Relaxed structures: Ga7Te10

In Ga7Te10, one Te atom in 20 (site 2 of 5) was replaced by Co or Au. All runs used one cell of 34 atoms, in which the atoms and the lattice relaxed.

Co substituting for Te (site 2 of 5) in Ga7Te10 (R32), 1 in 20, spin-polarized, relaxed in r2SCAN:
{"group": "C2", "cell": {"a": 14.696, "b": 14.716, "c": 10.322, "beta": 90.43}, "sites": [["Co", "2a", 0, 0.5829, 0], ["Ga", "4c", 0.0442, 0.1938, 0.6665], ["Ga", "4c", 0.0455, 0.7185, 0.1534], ["Ga", "4c", 0.0686, 0.9943, 0.0715], ["Ga", "4c", 0.1255, 0.5064, 0.9219], ["Ga", "4c", 0.2135, 0.1264, 0.3881], ["Ga", "4c", 0.2363, 0.8422, 0.3472], ["Ga", "4c", 0.2456, 0.0839, 0.7678], ["Te", "2b", 0, 0.3153, 0.5], ["Te", "4c", 0.0651, 0.8762, 0.2689], ["Te", "4c", 0.084, 0.5772, 0.29], ["Te", "4c", 0.0989, 0.1548, 0.1881], ["Te", "4c", 0.1257, 0.044, 0.5787], ["Te", "4c", 0.1273, 0.7068, 0.9235], ["Te", "4c", 0.1668, 0.4948, 0.6641], ["Te", "4c", 0.1755, 0.2461, 0.8309], ["Te", "4c", 0.2023, 0.7786, 0.5758], ["Te", "4c", 0.2219, 0.957, 0.9441]]}

Co substituting for Te (site 2 of 5) in Ga7Te10 (R32), 1 in 20, spin-polarized, relaxed in PBEsol:
{"group": "C2", "cell": {"a": 14.397, "b": 14.531, "c": 10.085, "beta": 90.13}, "sites": [["Co", "2a", 0, 0.5932, 0], ["Ga", "4c", 0.0432, 0.722, 0.1537], ["Ga", "4c", 0.0438, 0.1944, 0.6685], ["Ga", "4c", 0.0691, 0.9923, 0.0724], ["Ga", "4c", 0.1233, 0.5108, 0.923], ["Ga", "4c", 0.2163, 0.1258, 0.3848], ["Ga", "4c", 0.2367, 0.8412, 0.3497], ["Ga", "4c", 0.2471, 0.0817, 0.7692], ["Te", "2b", 0, 0.3193, 0.5], ["Te", "4c", 0.0614, 0.8783, 0.2783], ["Te", "4c", 0.0772, 0.5727, 0.2827], ["Te", "4c", 0.1022, 0.1564, 0.1811], ["Te", "4c", 0.1244, 0.0418, 0.5769], ["Te", "4c", 0.1346, 0.7115, 0.9219], ["Te", "4c", 0.1607, 0.4926, 0.6589], ["Te", "4c", 0.1773, 0.2451, 0.8373], ["Te", "4c", 0.1937, 0.7772, 0.5805], ["Te", "4c", 0.2247, 0.9499, 0.9445]]}

Au substituting for Te (site 2 of 5) in Ga7Te10 (R32), 1 in 20, relaxed in r2SCAN:
{"group": "C2", "cell": {"a": 14.816, "b": 14.45, "c": 10.401, "beta": 90.39}, "sites": [["Au", "2a", 0, 0.445, 0], ["Ga", "4c", 0.0435, 0.2015, 0.6667], ["Ga", "4c", 0.046, 0.708, 0.1535], ["Ga", "4c", 0.0681, 0.9988, 0.0708], ["Ga", "4c", 0.1375, 0.5166, 0.9167], ["Ga", "4c", 0.209, 0.1345, 0.3895], ["Ga", "4c", 0.2331, 0.8466, 0.3445], ["Ga", "4c", 0.2431, 0.0872, 0.7605], ["Te", "2b", 0, 0.3245, 0.5], ["Te", "4c", 0.0636, 0.8741, 0.2613], ["Te", "4c", 0.0914, 0.5792, 0.3106], ["Te", "4c", 0.0979, 0.1622, 0.1875], ["Te", "4c", 0.1214, 0.0483, 0.5766], ["Te", "4c", 0.1261, 0.702, 0.9241], ["Te", "4c", 0.1711, 0.5024, 0.6639], ["Te", "4c", 0.1748, 0.2517, 0.83], ["Te", "4c", 0.2097, 0.7908, 0.5782], ["Te", "4c", 0.2191, 0.9615, 0.942]]}

Au substituting for Te (site 2 of 5) in Ga7Te10 (R32), 1 in 20, relaxed in PBEsol:
{"group": "C2", "cell": {"a": 14.55, "b": 14.101, "c": 10.196, "beta": 90.08}, "sites": [["Au", "2a", 0, 0.5682, 0], ["Ga", "4c", 0.0425, 0.7947, 0.331], ["Ga", "4c", 0.0436, 0.2924, 0.8421], ["Ga", "4c", 0.0682, 0.0012, 0.9291], ["Ga", "4c", 0.1371, 0.4883, 0.0809], ["Ga", "4c", 0.2096, 0.8624, 0.6144], ["Ga", "4c", 0.2317, 0.1519, 0.6532], ["Ga", "4c", 0.2443, 0.9152, 0.2421], ["Te", "2b", 0, 0.6671, 0.5], ["Te", "4c", 0.059, 0.1229, 0.7303], ["Te", "4c", 0.0871, 0.4261, 0.6831], ["Te", "4c", 0.1009, 0.8319, 0.8212], ["Te", "4c", 0.1183, 0.9523, 0.4265], ["Te", "4c", 0.1297, 0.2985, 0.0732], ["Te", "4c", 0.1666, 0.4964, 0.3395], ["Te", "4c", 0.1765, 0.7471, 0.1646], ["Te", "4c", 0.2058, 0.2038, 0.4135], ["Te", "4c", 0.2189, 0.047, 0.0612]]}
